Trigonal SrZrPt2Bi2 from first principles

The starting structure is that of LaPtBi (F-43m), with La replaced by equal parts of Sr and Zr in one ordered arrangement.

Method
Quantum ESPRESSO relaxed the cell in PBEsol, with PseudoDojo 0.4.1 norm-conserving PBEsol pseudopotentials, cutoffs of 80 Ry for the orbitals and 320 Ry for the density, and Gaussian smearing of 0.1 eV. A copy was also relaxed with the machine-learned potential PET-MAD-S 1.6.

Computing times, on virtual CPUs of a shared server
Method | k-points | One run
PBEsol (Quantum ESPRESSO) | 9×9×9 | 3.6 min on 8 CPUs
r2SCAN+rVV10 (VASP) | 9×9×9 | not given
PET-MAD-S 1.6 | n/a | under 1 s on 1 CPU
One run is the wall time to compute the 6-atom cell from scratch, at fixed geometry with those k-points, plus any analysis of its bands, orbitals and charges, which differs between methods.

The density of states is a broadened average over interpolated bands, and can be 20% or more from the value at the Fermi level itself.

Structure
The crystal is trigonal (R3m). Its primitive cell in extended XYZ format, in Å:
6
Lattice="2.3352 -4.0447 0 -2.3352 -4.0447 0 0 2.6965 -7.9948" pbc="T T T"
Sr 0 0 -2.954
Zr 0 -2.696 -6.969
Pt 0 -5.393 -7.78
Pt 0 -2.696 -4.38
Bi 0 -5.393 -5.018
Bi 0 -2.696 -0.88

Properties
Property | Method and value
Formation energy (eV/atom) | PBEsol gives −0.764, PET-MAD-S 1.6 gives −0.893
Volume per atom (Å³) | PBEsol gives 25.17, PET-MAD-S 1.6 gives 26.12
Bulk modulus (GPa) | PET-MAD-S 1.6 gives 65
Density of states at E_F (states/eV per atom) | PBEsol gives 0.14
Shear modulus (GPa) | PET-MAD-S 1.6 gives 31
Highest phonon at Γ (cm⁻¹) | PET-MAD-S 1.6 gives 210

It has no band gap in PBEsol.

Stability
At 0 K, local-orbital PBE in the program CP2K finds no imaginary vibration at the zone centre.